Relaxed structures: Cs2UBr6

In Cs2UBr6, a fraction x of the Br atoms was replaced by I. Every composition used one cell of 9 atoms with 6 of these sites, and the atoms and the lattice relaxed.

Cs2UBr6 (Fm-3m), spin-polarized, relaxed in r2SCAN (VASP):
{"group": "Fm-3m", "cell": {"a": 11.197}, "sites": [["Br", "24e", 0, 0, 0.2478], ["Cs", "8c", 0.25, 0.25, 0.25], ["U", "4a", 0, 0, 0]]}

Cs2UI4Br2 (I4/mmm), spin-polarized, relaxed in r2SCAN (VASP):
{"group": "I4/mmm", "cell": {"a": 8.385, "c": 11.684}, "sites": [["Br", "4e", 0, 0, 0.2404], ["Cs", "4d", 0, 0.5, 0.25], ["I", "8h", 0.2465, 0.2465, 0.5], ["U", "2a", 0, 0, 0]]}

Cs2UI5Br (I4mm), spin-polarized, relaxed in r2SCAN (VASP):
{"group": "I4mm", "cell": {"a": 8.411, "c": 12.037}, "sites": [["Br", "2a", 0, 0, 0.7621], ["Cs", "4b", 0, 0.5, 0.2485], ["I", "2a", 0, 0, 0.2498], ["I", "8c", 0.2478, 0.2478, 0.499], ["U", "2a", 0, 0, 0.9951]]}

Cs2UI6 (Fm-3m), spin-polarized, relaxed in r2SCAN (VASP):
{"group": "Fm-3m", "cell": {"a": 12.028}, "sites": [["Cs", "8c", 0.25, 0.25, 0.25], ["I", "24e", 0, 0, 0.2507], ["U", "4a", 0, 0, 0]]}
